Relaxed structures: MgCeLuGe2

The amount of Si in MgCeLuGe2 was varied, by putting it in place of one Ge atom (next to 4 Ce, 1 Ge, 2 Lu and 2 Mg) in cells of 20 and 10 atoms. In each cell the atoms and the lattice relaxed.

Si substituting for Ge (next to 4 Ce, 1 Ge, 2 Lu and 2 Mg) in MgCeLuGe2 (Cmmm), 12.5% Si, spin-polarized, relaxed in PBEsol (VASP):
{"group": "Imm2", "cell": {"a": 8.418, "b": 10.272, "c": 10.015}, "sites": [["Ce", "8e", 0.2495, 0.3225, 0.9993], ["Ge", "2a", 0, 0, 0.3733], ["Ge", "2a", 0, 0, 0.6264], ["Ge", "2b", 0, 0.5, 0.1238], ["Ge", "4d", 0, 0.1226, 0.0003], ["Ge", "4d", 0, 0.3772, 0.4997], ["Lu", "4c", 0.248, 0.5, 0.6744], ["Lu", "4c", 0.2498, 0.5, 0.3266], ["Mg", "4d", 0, 0.25, 0.2496], ["Mg", "4d", 0, 0.2514, 0.7505], ["Si", "2b", 0, 0.5, 0.877]]}

Si substituting for Ge (next to 4 Ce, 1 Ge, 2 Lu and 2 Mg) in MgCeLuGe2 (Cmmm), 25% Si, spin-polarized, relaxed in PBEsol (VASP):
10
Lattice="0 0 4.2054 5.1331 -4.9943 0 5.1331 4.9943 0" pbc="T T T"
Ge 5.133 -1.236 0
Ge 1.258 0 0
Ge 9.008 0 0
Si 5.133 1.231 0
Mg 2.581 2.496 0
Mg 7.685 2.496 0
Lu 5.133 -3.26 2.103
Ce 3.314 0.013 2.103
Ce 6.952 0.013 2.103
Lu 5.133 3.239 2.103
